Relaxed structures: Ba3Al2Si2

Films of Ba3Al2Si2 with (010) faces were cut to different thicknesses. Each has the bulk's composition, and bare surfaces. The in-plane lattice was held at the bulk's, and all atoms relaxed.

Ba3Al2Si2 (Immm), relaxed in PBE:
{"group": "Immm", "cell": {"a": 4.306, "b": 5.108, "c": 20.048}, "sites": [["Al", "4i", 0, 0, 0.0654], ["Ba", "2c", 0, 0, 0.5], ["Ba", "4j", 0, 0.5, 0.1847], ["Si", "4j", 0, 0.5, 0.3662]]}

The (010) surface of Ba3Al2Si2 (Immm), 5.1 Å film, relaxed in PBE:
14
Lattice="20.0479 0 0 0 4.3062 0 0 0 15.5539" pbc="T T F"
Ba 0 2.153 5.39
Ba 4.584 0 6.069
Ba 15.464 0 6.069
Si 2.663 2.153 7.404
Si 17.385 2.153 7.404
Al 1.386 0 7.683
Al 18.661 0 7.683
Al 8.637 2.153 7.871
Al 11.41 2.153 7.871
Si 7.361 0 8.15
Si 12.687 0 8.15
Ba 5.44 2.153 9.485
Ba 14.608 2.153 9.485
Ba 10.024 0 10.164

The (010) surface of Ba3Al2Si2 (Immm), 7.7 Å film, relaxed in PBE:
21
Lattice="20.0479 0 0 0 4.3062 0 0 0 18.1078" pbc="T T F"
Al 8.658 2.153 6.317
Al 11.39 2.153 6.317
Ba 3.948 0 6.555
Ba 16.1 0 6.555
Ba 0 2.153 6.683
Si 7.447 0 6.777
Si 12.601 0 6.777
Al 1.366 0 9.054
Ba 10.024 0 9.054
Al 18.682 0 9.054
Si 2.751 2.153 9.054
Ba 6.352 2.153 9.054
Ba 13.696 2.153 9.054
Si 17.297 2.153 9.054
Si 7.447 0 11.331
Si 12.601 0 11.331
Ba 0 2.153 11.425
Ba 3.948 0 11.553
Ba 16.1 0 11.553
Al 8.658 2.153 11.79
Al 11.39 2.153 11.79

The (010) surface of Ba3Al2Si2 (Immm), 10.2 Å film, relaxed in PBE:
28
Lattice="20.0479 0 0 0 4.3062 0 0 0 20.6617" pbc="T T F"
Ba 0 2.153 6.149
Ba 4.17 0 6.412
Ba 15.878 0 6.412
Al 8.672 2.153 6.858
Al 11.376 2.153 6.858
Si 7.44 0 7.251
Si 12.608 0 7.251
Al 1.32 0 8.496
Al 18.728 0 8.496
Si 2.696 2.153 8.475
Si 17.352 2.153 8.475
Ba 6.375 2.153 9.457
Ba 13.673 2.153 9.457
Ba 10.024 0 9.553
Ba 0 2.153 11.108
Ba 3.649 0 11.205
Ba 16.399 0 11.205
Si 7.328 0 12.187
Si 12.72 0 12.187
Al 8.704 2.153 12.166
Al 11.344 2.153 12.166
Si 2.584 2.153 13.411
Si 17.464 2.153 13.411
Al 1.352 0 13.804
Al 18.696 0 13.804
Ba 5.854 2.153 14.25
Ba 14.194 2.153 14.25
Ba 10.024 0 14.513

The (010) surface of Ba3Al2Si2 (Immm), 12.8 Å film, relaxed in PBE:
35
Lattice="20.0479 0 0 0 4.3062 0 0 0 23.2156" pbc="T T F"
Al 8.623 2.153 6.441
Al 11.425 2.153 6.441
Ba 3.936 0 6.52
Ba 16.112 0 6.52
Ba 0 2.153 6.581
Si 7.378 0 6.829
Si 12.67 0 6.829
Si 2.698 2.153 8.896
Si 17.35 2.153 8.896
Al 1.318 0 8.964
Ba 10.024 0 9.037
Al 18.73 0 8.964
Ba 6.307 2.153 9.123
Ba 13.741 2.153 9.123
Ba 3.647 0 11.608
Si 7.359 0 11.608
Si 12.689 0 11.608
Ba 16.4 0 11.608
Ba 0 2.153 11.608
Al 8.724 2.153 11.608
Al 11.324 2.153 11.608
Ba 6.307 2.153 14.092
Ba 13.741 2.153 14.092
Ba 10.024 0 14.178
Al 1.318 0 14.251
Al 18.73 0 14.251
Si 2.698 2.153 14.32
Si 17.35 2.153 14.32
Si 7.378 0 16.387
Si 12.67 0 16.387
Ba 0 2.153 16.634
Ba 3.936 0 16.696
Ba 16.112 0 16.696
Al 8.623 2.153 16.774
Al 11.425 2.153 16.774
